Relaxed structures: NiCu3

Films of NiCu3 with (001) faces were cut to different thicknesses. Each has the bulk's composition, and bare surfaces. Indices refer to the conventional cell of the ordered crystal (Pmmn). On the hexagonal axes of the simpler crystal in which Ni and Cu aren't told apart, (001) is of the type {10-10}. The in-plane lattice was held at the bulk's, and all atoms relaxed.

NiCu3 (Pmmn), relaxed in r2SCAN:
{"group": "Pmmn", "origin": 2, "cell": {"a": 4.113, "b": 5.028, "c": 4.312}, "sites": [["Cu", "2b", 0.25, 0.75, 0.1664], ["Cu", "4e", 0.25, 0.5006, 0.6689], ["Ni", "2a", 0.25, 0.25, 0.1684]]}

NiCu3 (Pmmn), relaxed in PBEsol:
{"group": "Pmmn", "origin": 2, "cell": {"a": 4.101, "b": 5.009, "c": 4.299}, "sites": [["Cu", "2b", 0.25, 0.75, 0.1663], ["Cu", "4e", 0.25, 0.5006, 0.6688], ["Ni", "2a", 0.25, 0.25, 0.1684]]}

NiCu3 (Pmmn), relaxed in r2SCAN+rVV10:
{"group": "Pmmn", "origin": 2, "cell": {"a": 4.097, "b": 5.008, "c": 4.295}, "sites": [["Cu", "2b", 0.25, 0.75, 0.1666], ["Cu", "4e", 0.25, 0.5006, 0.6689], ["Ni", "2a", 0.25, 0.25, 0.1684]]}

The (001) surface of NiCu3 (Pmmn), 4.3 Å film, relaxed in r2SCAN:
8
Lattice="4.1134 0 0 0 5.0279 0 0 0 15.851" pbc="T T F"
Cu 2.057 1.238 6.626
Cu 2.057 3.79 6.626
Cu 0 2.514 7.088
Ni 0 0 7.179
Ni 2.057 2.514 8.672
Cu 2.057 0 8.763
Cu 0 1.276 9.225
Cu 0 3.752 9.225

The (001) surface of NiCu3 (Pmmn), 4.3 Å film, relaxed in PBEsol:
8
Lattice="4.1014 0 0 0 5.0093 0 0 0 15.851" pbc="T T F"
Cu 2.051 1.235 6.625
Cu 2.051 3.775 6.625
Cu 0 2.505 7.095
Ni 0 0 7.179
Ni 2.051 2.505 8.672
Cu 2.051 0 8.756
Cu 0 1.27 9.226
Cu 0 3.739 9.226

The (001) surface of NiCu3 (Pmmn), 4.3 Å film, relaxed in r2SCAN+rVV10:
8
Lattice="4.0969 0 0 0 5.0076 0 0 0 15.851" pbc="T T F"
Cu 2.048 1.234 6.62
Cu 2.048 3.774 6.62
Cu 0 2.504 7.096
Ni 0 0 7.184
Ni 2.048 2.504 8.667
Cu 2.048 0 8.755
Cu 0 1.27 9.231
Cu 0 3.738 9.231

The (001) surface of NiCu3 (Pmmn), 8.6 Å film, relaxed in r2SCAN:
16
Lattice="4.1134 0 0 0 5.0279 0 0 0 20.1519" pbc="T T F"
Cu 2.057 1.245 6.592
Cu 2.057 3.783 6.592
Ni 0 0 7.181
Cu 0 2.514 7.15
Cu 2.057 0 8.683
Ni 2.057 2.514 8.662
Cu 0 1.259 9.329
Cu 0 3.769 9.329
Cu 2.057 1.255 10.823
Cu 2.057 3.773 10.823
Ni 0 0 11.49
Cu 0 2.514 11.469
Cu 2.057 0 13.002
Ni 2.057 2.514 12.971
Cu 0 1.269 13.56
Cu 0 3.759 13.56

The (001) surface of NiCu3 (Pmmn), 8.6 Å film, relaxed in PBEsol:
16
Lattice="4.1014 0 0 0 5.0093 0 0 0 20.1519" pbc="T T F"
Cu 2.051 1.24 6.597
Cu 2.051 3.769 6.597
Ni 0 0 7.188
Cu 0 2.505 7.16
Cu 2.051 0 8.685
Ni 2.051 2.505 8.666
Cu 0 1.254 9.333
Cu 0 3.755 9.333
Cu 2.051 1.25 10.819
Cu 2.051 3.759 10.819
Ni 0 0 11.486
Cu 0 2.505 11.467
Cu 2.051 0 12.992
Ni 2.051 2.505 12.964
Cu 0 1.264 13.554
Cu 0 3.745 13.554

The (001) surface of NiCu3 (Pmmn), 8.6 Å film, relaxed in r2SCAN+rVV10:
16
Lattice="4.0969 0 0 0 5.0076 0 0 0 20.1519" pbc="T T F"
Cu 2.048 1.24 6.594
Cu 2.048 3.767 6.594
Ni 0 0 7.19
Cu 0 2.504 7.161
Cu 2.048 0 8.684
Ni 2.048 2.504 8.664
Cu 0 1.254 9.334
Cu 0 3.753 9.334
Cu 2.048 1.25 10.818
Cu 2.048 3.758 10.818
Ni 0 0 11.488
Cu 0 2.504 11.468
Cu 2.048 0 12.991
Ni 2.048 2.504 12.962
Cu 0 1.264 13.558
Cu 0 3.744 13.558

The (001) surface of NiCu3 (Pmmn), 12.9 Å film, relaxed in r2SCAN:
24
Lattice="4.1134 0 0 0 5.0279 0 0 0 24.4527" pbc="T T F"
Cu 2.057 1.245 6.587
Cu 2.057 3.783 6.587
Cu 0 2.514 7.15
Ni 0 0 7.18
Cu 2.057 0 8.677
Ni 2.057 2.514 8.654
Cu 0 1.262 9.33
Cu 0 3.766 9.33
Cu 2.057 1.258 10.811
Cu 2.057 3.77 10.811
Ni 0 0 11.49
Cu 0 2.514 11.502
Cu 2.057 0 12.951
Ni 2.057 2.514 12.963
Cu 0 1.256 13.642
Cu 0 3.772 13.642
Cu 2.057 1.252 15.123
Cu 2.057 3.776 15.123
Ni 0 0 15.798
Cu 0 2.514 15.776
Cu 2.057 0 17.303
Ni 2.057 2.514 17.273
Cu 0 1.269 17.866
Cu 0 3.759 17.866

The (001) surface of NiCu3 (Pmmn), 12.9 Å film, relaxed in PBEsol:
24
Lattice="4.1014 0 0 0 5.0093 0 0 0 24.4527" pbc="T T F"
Cu 2.051 1.241 6.598
Cu 2.051 3.768 6.598
Ni 0 0 7.192
Cu 0 2.505 7.165
Cu 2.051 0 8.684
Ni 2.051 2.505 8.664
Cu 0 1.257 9.339
Cu 0 3.752 9.339
Cu 2.051 1.253 10.813
Cu 2.051 3.756 10.813
Ni 0 0 11.494
Cu 0 2.505 11.505
Cu 2.051 0 12.947
Ni 2.051 2.505 12.959
Cu 0 1.252 13.639
Cu 0 3.758 13.639
Cu 2.051 1.248 15.114
Cu 2.051 3.761 15.114
Ni 0 0 15.788
Cu 0 2.505 15.769
Cu 2.051 0 17.288
Ni 2.051 2.505 17.261
Cu 0 1.263 17.855
Cu 0 3.746 17.855

The (001) surface of NiCu3 (Pmmn), 12.9 Å film, relaxed in r2SCAN+rVV10:
24
Lattice="4.0969 0 0 0 5.0076 0 0 0 24.4527" pbc="T T F"
Cu 2.048 1.241 6.598
Cu 2.048 3.767 6.598
Ni 0 0 7.196
Cu 0 2.504 7.168
Cu 2.048 0 8.686
Ni 2.048 2.504 8.665
Cu 0 1.257 9.342
Cu 0 3.751 9.342
Cu 2.048 1.253 10.815
Cu 2.048 3.755 10.815
Ni 0 0 11.494
Cu 0 2.504 11.505
Cu 2.048 0 12.948
Ni 2.048 2.504 12.959
Cu 0 1.251 13.638
Cu 0 3.756 13.638
Cu 2.048 1.247 15.111
Cu 2.048 3.76 15.111
Ni 0 0 15.787
Cu 0 2.504 15.766
Cu 2.048 0 17.285
Ni 2.048 2.504 17.256
Cu 0 1.263 17.855
Cu 0 3.745 17.855

The (001) surface of NiCu3 (Pmmn), 17.2 Å film, relaxed in r2SCAN:
32
Lattice="4.1134 0 0 0 5.0279 0 0 0 28.7536" pbc="T T F"
Cu 2.057 1.246 6.577
Cu 2.057 3.782 6.577
Cu 0 2.514 7.144
Ni 0 0 7.174
Ni 2.057 2.514 8.645
Cu 2.057 0 8.667
Cu 0 1.262 9.327
Cu 0 3.766 9.327
Cu 2.057 1.258 10.801
Cu 2.057 3.77 10.801
Ni 0 0 11.49
Cu 0 2.514 11.5
Cu 2.057 0 12.942
Ni 2.057 2.514 12.952
Cu 0 1.26 13.644
Cu 0 3.768 13.644
Cu 2.057 1.254 15.11
Cu 2.057 3.774 15.11
Ni 0 0 15.801
Cu 0 2.514 15.812
Cu 2.057 0 17.253
Ni 2.057 2.514 17.264
Cu 0 1.256 17.953
Cu 0 3.772 17.953
Cu 2.057 1.252 19.427
Cu 2.057 3.776 19.427
Ni 0 0 20.109
Cu 0 2.514 20.087
Cu 2.057 0 21.609
Ni 2.057 2.514 21.58
Cu 0 1.268 22.176
Cu 0 3.76 22.176

The (001) surface of NiCu3 (Pmmn), 17.2 Å film, relaxed in PBEsol:
32
Lattice="4.1014 0 0 0 5.0093 0 0 0 28.7536" pbc="T T F"
Cu 2.051 1.242 6.596
Cu 2.051 3.768 6.596
Ni 0 0 7.192
Cu 0 2.505 7.166
Cu 2.051 0 8.681
Ni 2.051 2.505 8.662
Cu 0 1.257 9.342
Cu 0 3.752 9.342
Cu 2.051 1.253 10.81
Cu 2.051 3.757 10.81
Ni 0 0 11.499
Cu 0 2.505 11.509
Cu 2.051 0 12.945
Ni 2.051 2.505 12.955
Cu 0 1.255 13.647
Cu 0 3.754 13.647
Cu 2.051 1.25 15.106
Cu 2.051 3.76 15.106
Ni 0 0 15.798
Cu 0 2.505 15.809
Cu 2.051 0 17.244
Ni 2.051 2.505 17.255
Cu 0 1.252 17.944
Cu 0 3.757 17.944
Cu 2.051 1.247 19.412
Cu 2.051 3.762 19.412
Ni 0 0 20.092
Cu 0 2.505 20.073
Cu 2.051 0 21.588
Ni 2.051 2.505 21.561
Cu 0 1.263 22.158
Cu 0 3.746 22.158

The (001) surface of NiCu3 (Pmmn), 17.2 Å film, relaxed in r2SCAN+rVV10:
32
Lattice="4.0969 0 0 0 5.0076 0 0 0 28.7536" pbc="T T F"
Cu 2.048 1.241 6.597
Cu 2.048 3.766 6.597
Ni 0 0 7.199
Cu 0 2.504 7.17
Cu 2.048 0 8.685
Ni 2.048 2.504 8.664
Cu 0 1.257 9.346
Cu 0 3.751 9.346
Cu 2.048 1.252 10.813
Cu 2.048 3.755 10.813
Ni 0 0 11.501
Cu 0 2.504 11.511
Cu 2.048 0 12.947
Ni 2.048 2.504 12.957
Cu 0 1.255 13.647
Cu 0 3.753 13.647
Cu 2.048 1.249 15.106
Cu 2.048 3.758 15.106
Ni 0 0 15.797
Cu 0 2.504 15.806
Cu 2.048 0 17.243
Ni 2.048 2.504 17.253
Cu 0 1.251 17.94
Cu 0 3.756 17.94
Cu 2.048 1.247 19.407
Cu 2.048 3.761 19.407
Ni 0 0 20.089
Cu 0 2.504 20.069
Cu 2.048 0 21.583
Ni 2.048 2.504 21.555
Cu 0 1.263 22.157
Cu 0 3.745 22.157
